Crystal record: CoTiVO4 (Cm)

This crystal was built from MnTiVS4 (Cm) by replacing S by O, then replacing Mn by Co.

The geometry is from r2SCAN (VASP, 520 eV cutoff) under symmetry constraints. Single-point runs followed with EV93 (VASP). Values from PBEsol (VASP) and the machine-learned potential MACE-MPA-0 follow a separate relaxation.

Computing times, on virtual CPUs of a shared Intel Xeon server
Method | k-points | One run
r2SCAN (VASP) | 12×8×12 | 8.2 min on 16 CPUs
PBEsol (VASP) | 12×8×12 | 4 min on 6 CPUs
EV93 (VASP) | 12×8×12 | 9.8 min on 2 CPUs
MACE-MPA-0 | n/a | under 1 s on 1 CPU
One run is the wall time to compute the 7-atom cell from scratch, at fixed geometry with those k-points, plus any analysis of its bands, orbitals and charges, which differs between methods.

r2SCAN tends to overstate a metal's moments. r2SCAN often misses the gap of magnetic compounds like this one. EV93 is Engel and Vosko's GGA, whose exchange was fitted to atoms' potentials and not to energies. The density of states is a broadened average over interpolated bands, and can be 20% or more from the value at the Fermi level itself. Bulk CoTiVO4 was computed with one antiparallel order, which can lower its symmetry. At its relaxed geometry under PBEsol, the parallel order ends about 90 meV per magnetic atom higher, and no other order was tried. That test may not hold for r2SCAN, which finds much larger moments.

Property | r2SCAN | PBEsol | MACE-MPA-0 | EV93
Formation energy (eV/atom) | −2.415 | −2.127 | n/a | n/a
Spin moment per atom (μB) | 0.00 | 0.08 | n/a | 0.00
Volume per atom (Å³) | 10.34 | 9.70 | 10.82 | n/a
Density of states at E_F (states/eV per atom) | 0.28 | 0.44 | n/a | 0.39

It has no band gap in r2SCAN, and the states at the Fermi level are mainly V d and Ti d. PBEsol+DMFT in the program w2dynamics has no result, as it moved more charge than its fixed density allows.

At 0 K, MACE-MPA-0 finds it unstable against strain.

The crystal is monoclinic (Cm). Its primitive cell in extended XYZ format, in Å:
7
Lattice="0 0 2.9635 0.2241 -5.1667 0 4.6108 2.6544 -1.4818" pbc="T T T"
O 3.736 0.463 1.482
O 1.228 -1.089 1.482
O 3.788 -1.709 0
O 1.477 -3.706 0
Ti 0.512 -2.908 1.482
V 2.398 -0.261 0
Co 4.318 2.396 1.482